Relaxed structures: K2MgMnF6

Films of K2MgMnF6 with (110) faces were cut to different thicknesses. Each has the bulk's composition, and bare surfaces. Indices refer to the conventional cell of the ordered crystal (C2/m). The in-plane lattice was held at the bulk's, and all atoms relaxed.

The (110) surface of K2MgMnF6 (C2/m), 6.2 Å film, spin-polarized, relaxed in PBE:
20
Lattice="7.8933 0 0 -0.013 5.8923 0 0 0 18.503" pbc="T T F"
K 5.98 3.844 6.402
F 3.895 5.185 6.681
F 0.088 5.218 6.778
F 6.044 1.32 7.143
F 1.907 1.473 7.382
Mn 3.959 0.967 7.689
Mg 0.021 0.939 7.786
K 1.964 4.087 8.116
F 4.13 2.638 8.908
F 7.764 2.585 8.942
F 3.763 0.013 9.595
F 0.129 0.066 9.561
K 5.916 4.456 10.387
Mg 7.872 1.712 10.717
Mn 3.935 1.685 10.814
F 5.986 1.178 11.121
F 1.849 1.331 11.36
F 7.793 3.326 11.725
F 3.986 3.359 11.822
K 1.9 4.699 12.101

The (110) surface of K2MgMnF6 (C2/m), 9.3 Å film, spin-polarized, relaxed in PBE:
30
Lattice="7.8933 0 0 -0.013 5.8923 0 0 0 21.6069" pbc="T T F"
K 5.9 3.761 6.331
F 3.844 5.151 6.688
F 7.848 5.108 7.008
F 6.02 1.255 7.134
F 1.832 1.441 7.337
Mn 3.897 0.936 7.692
Mg 7.877 0.922 7.868
K 1.936 3.971 8.166
F 4.197 2.646 8.809
F 7.624 2.579 8.978
F 3.633 5.888 9.587
F 0.297 0.104 9.679
K 5.947 4.475 9.978
F 1.944 2.31 10.709
Mg 0 1.768 10.803
Mn 3.947 1.768 10.803
F 5.949 1.226 10.898
K 1.933 4.953 11.629
F 7.596 3.431 11.928
F 4.247 3.54 12.019
F 0.27 0.956 12.629
F 3.696 0.889 12.798
K 5.944 5.457 13.441
Mg 0.017 2.614 13.738
Mn 3.996 2.599 13.915
F 6.061 2.095 14.269
F 1.873 2.281 14.473
F 0.032 4.32 14.599
F 4.036 4.277 14.919
K 1.98 5.667 15.275

The (110) surface of K2MgMnF6 (C2/m), 12.4 Å film, spin-polarized, relaxed in PBE:
40
Lattice="7.8933 0 0 -0.013 5.8923 0 0 0 24.7108" pbc="T T F"
K 5.861 3.746 6.28
F 3.819 5.155 6.655
F 6.012 1.269 7.132
F 7.763 5.07 7.109
F 1.791 1.409 7.337
Mn 3.878 0.928 7.683
Mg 7.847 0.912 7.922
K 1.918 3.946 8.153
F 4.179 2.633 8.79
F 7.606 2.558 9.03
F 3.652 5.878 9.562
F 0.294 0.098 9.733
K 5.953 4.439 9.872
F 1.938 2.303 10.655
Mn 3.939 1.754 10.812
F 5.957 1.177 10.935
Mg 0.011 1.769 10.873
K 1.954 4.838 11.552
F 4.315 3.551 11.948
F 7.544 3.446 11.988
F 0.349 0.974 12.723
F 3.579 0.868 12.763
K 5.927 5.473 13.159
Mg 7.882 2.651 13.838
F 1.936 3.242 13.775
Mn 3.955 2.665 13.898
F 5.955 2.116 14.055
K 1.927 5.872 14.839
F 7.599 4.321 14.978
F 4.228 4.433 15.149
F 0.287 1.862 15.681
F 3.714 1.787 15.921
K 5.976 0.473 16.557
Mg 0.046 3.508 16.788
Mn 4.016 3.492 17.028
F 6.103 3.01 17.374
F 1.881 3.15 17.579
F 0.117 5.241 17.602
F 4.062 5.157 18.056
K 2.032 0.673 18.431
